Mg3Cd3Cu2O8 (Pmm2)

Mg3Cd3Cu2O8 was derived from Mg3Cd3Zn2O8 (Pmm2; itself made from Mg3ZnO4 by substitution) by replacing Zn by Cu.

PBE: plane-wave DFT (VASP), gave the structure
SevenNet-l3i5: machine-learned potential, relaxed for itself

Computing times, on virtual CPUs of a shared server
Method | k-points | One run
PBE (VASP) | 11×4×5 | 5.1 min on 4 CPUs
r2SCAN (VASP) | 11×4×5 | 7.8 min on 12 CPUs
SevenNet-l3i5 | n/a | 1.8 s on 1 CPU
One run is the wall time to compute the 16-atom cell from scratch, at fixed geometry with those k-points, plus any analysis of its bands, orbitals and charges, which differs between methods.

Formation energy (eV/atom): PBE gives −1.455
Volume per atom (Å³): PBE gives 11.38, SevenNet-l3i5 gives 11.31
Bulk modulus (GPa): SevenNet-l3i5 gives 130

It has no band gap in PBE.

At 0 K, SevenNet-l3i5 finds no imaginary vibration in a supercell of 32 atoms.

Orthorhombic, Pmm2 (No. 25), with a = 3.100 Å, b = 9.180 Å, c = 6.395 Å
O 2g (0, 0.214, 0.032), 1c (1/2, 0, 0.293), 1d (1/2, 1/2, 0.254), 2g (0, 0.274, 0.473), 1c (1/2, 0, 0.693), 1d (1/2, 1/2, 0.730)
Mg 2h (1/2, 0.242, 0.262), 1b (0, 1/2, 0.485)
Cu 1a (0, 0, 0.027), 1a (0, 0, 0.494)
Cd 1b (0, 1/2, 0.999), 2h (1/2, 0.244, 0.746)

Mg has 6 O at 2.07 to 2.37 Å; Cd has 6 O at 2.25 to 2.63 Å; Cu has 6 O at 1.97 to 2.64 Å.